Relaxed structures: H2VSeO5

In H2VSeO5, one O atom in 20 (next to 1 Se and 2 V) was replaced by N or S. All runs used one cell of 36 atoms, in which the atoms and the lattice relaxed.

H2VSeO5 (P-1), spin-polarized, relaxed in rVV10:
{"group": "P-1", "cell": {"a": 5.864, "b": 6.097, "c": 6.374, "alpha": 95.75, "beta": 99.8, "gamma": 115.45}, "sites": [["H", "2i", 0.3338, 0.7982, 0.043], ["H", "2i", 0.476, 0.8875, 0.2923], ["O", "2i", 0.1168, 0.4054, 0.233], ["O", "2i", 0.1253, 0.1108, 0.8642], ["O", "2i", 0.3063, 0.1827, 0.5126], ["O", "2i", 0.3595, 0.9117, 0.1757], ["O", "2i", 0.4012, 0.5854, 0.8129], ["Se", "2i", 0.1531, 0.3101, 0.6648], ["V", "2i", 0.227, 0.2067, 0.1921]]}

H2VSeO5 (P-1), spin-polarized, relaxed in r2SCAN+D3(BJ):
{"group": "P-1", "cell": {"a": 5.829, "b": 6.084, "c": 6.293, "alpha": 93.31, "beta": 101.23, "gamma": 116.41}, "sites": [["H", "2i", 0.3119, 0.7994, 0.0522], ["H", "2i", 0.4795, 0.8913, 0.2947], ["O", "2i", 0.1098, 0.4003, 0.2097], ["O", "2i", 0.1265, 0.1114, 0.8601], ["O", "2i", 0.3048, 0.1908, 0.5129], ["O", "2i", 0.3621, 0.9216, 0.1807], ["O", "2i", 0.3994, 0.5765, 0.8053], ["Se", "2i", 0.1528, 0.3079, 0.6601], ["V", "2i", 0.2268, 0.2097, 0.1899]]}

N substituting for O (next to 1 Se and 2 V) in H2VSeO5 (P-1), 1 in 20, spin-polarized, relaxed in rVV10:
36
Lattice="-3.109 -5.546 0.1328 4.6803 -1.0421 6.1986 -3.9071 4.3639 5.994" pbc="T T T"
O -0.61 -0.747 0.872
V -2.555 -4.583 1.296
O -0.94 -3.412 1.256
Se -0.408 -2.039 2.137
O -1.826 -1.56 3.072
O 0.709 0.477 3.104
Se -0.716 0.992 4.072
H -3.966 -0.246 4.317
H 1.911 -0.161 4.336
O -3.228 2.374 4.655
O -0.468 -3.064 4.827
O -3.272 -3.122 5.034
V -1.648 -1.985 5.055
O -3.359 -0.469 5.065
O 2.539 -0.407 5.062
N -0.576 -0.3 5.324
H -3.575 0.152 5.794
H 2.214 0.039 5.875
H -4.497 -2.181 6.384
H 1.285 -2.279 6.505
O -1.788 -1.919 7.038
O -4.893 -1.841 7.218
V -0.666 -0.234 7.214
O 0.956 -1.793 7.294
O 0.968 0.924 7.303
O -1.844 0.832 7.537
O 0.89 -4.597 7.657
H -4.276 -2.09 7.946
H 1.564 -2.014 8.04
Se -1.618 -3.251 8.315
O -3.036 -2.724 9.19
O -0.5 -0.71 9.277
Se -1.906 -0.184 10.187
O -1.383 1.19 11.076
V 0.224 2.369 11.053
O -1.748 -1.476 11.468

S substituting for O (next to 1 Se and 2 V) in H2VSeO5 (P-1), 1 in 20, spin-polarized, relaxed in rVV10:
36
Lattice="-3.2918 -5.5671 0.0532 4.9234 -0.9369 6.4598 -3.9464 4.3707 6.1992" pbc="T T T"
O -0.569 -0.719 0.837
V -2.763 -4.496 1.103
O -1.109 -3.342 1.098
Se -0.513 -2.059 2.071
O -2.672 -4.71 3.038
O -1.901 -1.585 3.06
Se -0.789 1.183 3.973
H -4.004 -0.327 4.596
O -3.277 2.386 4.755
O -0.802 -3.406 4.907
O -3.638 -2.992 4.961
V -1.83 -2.159 5.06
O -3.236 -0.403 5.204
H -0.616 -5.036 5.31
S -0.118 -0.515 5.305
O 2.816 -0.425 5.482
H -3.47 0.098 6.016
H 2.265 -0.632 6.272
H -4.739 -2.273 6.666
O -1.692 -1.939 7.192
H 1.077 -2.579 7.342
O -5.06 -1.748 7.431
O 0.958 -4.334 7.508
O 1.192 -1.63 7.61
V -0.648 -0.167 7.623
O -1.94 0.807 7.64
O 0.89 1.091 7.598
H -4.453 -1.93 8.185
H 1.766 -1.708 8.415
Se -1.717 -3.177 8.522
O -3.043 -2.536 9.484
O -0.448 -0.623 9.57
Se -1.79 -0.052 10.542
O -1.189 1.303 11.372
V 0.43 2.497 11.415
O -1.621 -1.396 11.763

S substituting for O (next to 1 Se and 2 V) in H2VSeO5 (P-1), 1 in 20, spin-polarized, relaxed in r2SCAN+D3(BJ):
36
Lattice="-3.2362 -5.4754 0.0293 4.8709 -0.9131 6.336 -4.0276 4.4127 6.1966" pbc="T T T"
O -0.6 -0.693 0.852
V -2.734 -4.395 1.06
O -1.117 -3.248 1.095
Se -0.534 -1.997 2.046
O -2.658 -4.562 2.979
O -1.886 -1.545 3.016
Se -0.802 1.206 3.911
H -4.046 -0.285 4.643
O -3.636 -2.901 4.847
O -0.84 -3.307 4.909
O -3.333 2.432 4.897
V -1.854 -2.072 4.996
H -0.568 -4.937 5.198
O -3.235 -0.366 5.166
S -0.152 -0.442 5.237
O 2.794 -0.421 5.329
H -3.298 0.265 5.899
H 2.219 -0.652 6.079
H -4.895 -2.17 6.649
O -1.75 -1.843 7.139
O 0.942 -4.239 7.313
H 0.989 -2.504 7.254
O -5.142 -1.586 7.381
O 1.088 -1.564 7.519
V -0.697 -0.085 7.528
O -1.963 0.886 7.464
O 0.834 1.144 7.54
H -4.52 -1.761 8.105
H 1.694 -1.622 8.282
Se -1.741 -3.052 8.418
O -3.039 -2.46 9.372
O -0.551 -0.482 9.466
Se -1.864 0.057 10.418
O -1.269 1.372 11.245
V 0.326 2.554 11.312
O -1.706 -1.242 11.61
